Computed properties of WMoTe4 (Pm)

The starting structure is that of MoTe2 (P2_1/m), with 1/2 of the Mo replaced by W in one ordered arrangement.

PBE+D3(BJ): plane-wave DFT (GPAW), gave the structure
SCAN: meta-GGA DFT (GPAW), at the PBE+D3(BJ) geometry

Computing times, on virtual CPUs of a shared server
Method | k-points | One run
PBE+D3(BJ) (GPAW) | 5×9×3 | 2 min on 8 CPUs
SCAN (GPAW) | 5×9×3 | 5.5 min on 8 CPUs
One run is the wall time to compute the 12-atom cell from scratch, at fixed geometry with those k-points, plus any analysis of its bands, orbitals and charges, which differs between methods.

The density of states is a broadened average over interpolated bands, and can be 20% or more from the value at the Fermi level itself.

The crystal is monoclinic (Pm). Its primitive cell in POSCAR format:
WMoTe4
1.0
6.2914 0 0.0078
0 3.4754 0
-0.9231 0 13.3189
Mo Te W
2 8 2
Direct
0.6769 0 0.4925
0.183 0 0.009
0.5562 0.5 0.3445
0.4396 0 0.6547
0.5907 0 0.1071
0.4135 0.5 0.8937
0.0978 0.5 0.1561
0.9055 0 0.8448
0.0536 0 0.3925
0.9425 0.5 0.6066
0.3195 0.5 0.5063
0.8213 0.5 0.9922

Formation energy (eV/atom): PBE+D3(BJ) gives −0.177
Volume per atom (Å³): PBE+D3(BJ) gives 24.27
Density of states within 0.4 eV of E_F (states/eV per atom): PBE+D3(BJ) gives 0.33, SCAN gives 0.28

It has no band gap in PBE+D3(BJ), and the states at the Fermi level are mainly Te p, Mo d and W d. Local-orbital vdW-DF in the program SIESTA disagrees on the volume per atom, giving 29.62 Å³.